Relaxed structures: LuVO4

In LuVO4, every Lu atom was replaced by Y or La. Each began in the structure of LuVO4, and the atoms and the lattice relaxed within its symmetry.

LaVO4 (I41/amd), held on the lattice of LuVO4, relaxed in PBEsol (VASP):
{"group": "I4_1/amd", "origin": 2, "cell": {"a": 7.018, "c": 6.187}, "sites": [["La", "4b", 0, 0.25, 0.375], ["O", "16h", 0, 0.0653, 0.7046], ["V", "4a", 0, 0.25, 0.875]]}
